Orthorhombic W2MoN3 from first principles

W2MoN3 was derived from Ti2MoN3 (Immm; itself made from TiN by substitution) by replacing Ti by Hf, then replacing Hf by W.

We optimised the atoms and lattice with plane-wave PBE in VASP, keeping the symmetry. For comparison we relaxed it with the machine-learned potential MACE-MPA-0 and LDA (our DFT code).

Computing times, on virtual CPUs of a shared Intel Xeon (Granite Rapids) server
Method | k-points | One run
PBE (VASP) | 12×12×12 | not given
LDA (our DFT code) | 12×12×12 | 1.7 min on 1 CPU
r2SCAN (our DFT code) | 12×12×12 | 2.2 min on 1 CPU
MACE-MPA-0 | n/a | under 1 s on 1 CPU
One run is the wall time to compute the 6-atom cell from scratch, at fixed geometry with those k-points, plus any analysis of its bands, orbitals and charges, which differs between methods.

The cell's proportions changed by 23% as it relaxed. A machine-learned potential finds that this structure, once disturbed, distorts and gains at least 304 meV per atom. The density of states is a broadened average over interpolated bands, and can be 20% or more from the value at the Fermi level itself.

Method | Formation energy (eV/atom) | Volume per atom (Å³) | Density of states at E_F (states/eV per atom)
PBE | 0.117 | 10.27 | 0.61
MACE-MPA-0 | 0.007 | 10.61 | n/a
LDA | −0.279 | 9.77 | 0.56

It has no band gap in PBE, and the states at the Fermi level are mainly W d and Mo d.

At 0 K, MACE-MPA-0 finds it unstable, with imaginary vibration at the zone centre (down to 116i cm⁻¹). In PBE it is unstable against its elements.

The crystal is orthorhombic, Immm (No. 71), with a = 3.425 Å, b = 4.278 Å, c = 8.411 Å. Its sites are N 2d (0, 1/2, 0), 4j (1/2, 0, 0.171); W 4i (0, 0, 0.337); Mo 2a (0, 0, 0).